Relaxed structures: ZnSiO3

In ZnSiO3, a fraction x of the Zn atoms was replaced by Cd. Every composition used one cell of 10 atoms with 2 of these sites, and the atoms and the lattice relaxed.

CdSiO3 (C2/m), relaxed in PBEsol (Quantum ESPRESSO):
{"group": "C2/m", "cell": {"a": 11.614, "b": 2.85, "c": 6.015, "beta": 95.37}, "sites": [["Cd", "4i", 0.2442, 0.5, 0.7493], ["O", "4i", 0.0053, 0.5, 0.2981], ["O", "4i", 0.1031, 0, 0.0091], ["O", "4i", 0.1473, 0, 0.5362], ["Si", "2b", 0, 0.5, 0], ["Si", "2c", 0, 0, 0.5]]}
